Magnetic moments of Lu4Ni13B4 (Cmmm)

The starting structure is that of Tm4Ni13C4 (Cmmm), with C replaced by B, and Tm replaced by Lu.

VASP relaxed the atoms and the lattice in PBE, with PBE PAW potentials (B, Ni_pv, Lu_3), a 520 eV cutoff, Gaussian smearing of 0.1 eV and 3×3×7 k-points along the computed cell's own vectors. The spins are collinear and spin–orbit coupling is left out, so no moment has an orbital part. An atom's moment is the part within a sphere round it, so the atoms' moments needn't add up to the cell's.

Computing times, on virtual CPUs of a shared Intel Xeon server
Method | k-points | Work | Runs | Total CPU time
PBE (VASP) | 3×3×7 | 1 cell of 21 atoms, relaxed | 4 | 3.9 h
A total includes any relaxation, mostly from another method's geometry, and further runs for band edges, spin states, other properties or references, whose cells and meshes can differ.

The PBE formation energy is against the pure elements, each relaxed by the same method, and has no fitted corrections. In a test on known compounds, such values lay typically 0.05 eV per atom from measured enthalpies, and over 0.18 in one case of ten. It doesn't show whether the crystal is stable against other compounds.

The crystal is orthorhombic, Cmmm (No. 65), with a = 11.818 Å, b = 12.072 Å, c = 3.838 Å. These and the sites are of the conventional cell, and the computed one has 21 atoms.

Element | Site | Position | Spin moment in PBE (μB)
B | 4i | 0, 0.4353, 0 | 0.00
B | 4e | 1/4, 1/4, 0 | 0.00
Ni | 4f | 1/4, 1/4, 1/2 | 0.00
Ni | 2a | 0, 0, 0 | 0.00
Ni | 8p | 0.1046, 0.3142, 0 | 0.00
Ni | 8p | 0.1826, 0.1046, 0 | 0.00
Ni | 4h | 0.1232, 0, 1/2 | 0.00
Lu | 4j | 0, 0.1887, 1/2 | 0.00
Lu | 4h | 0.3499, 0, 1/2 | 0.00

Property | Method and value
Net spin moment of the 21-atom cell | PBE gives 0.00 μB
Formation energy | PBE gives −0.397 eV/atom
Volume | PBE gives 13.04 Å³ per atom

In PBE the state given has no atom with a moment of 0.1 μB or more, and no gap or one of under 0.1 eV. Its spins started with sizes of 1.5 μB on Ni. The crystal was first relaxed from a start with parallel spins, and two other patterns of signs were then tried at that geometry. Both ended with much the same moments as the first. An order that wasn't tried may lie lower. The relaxation kept the symmetry of the atoms and their starting spins. Any distortions of under 0.02 Å were then averaged out.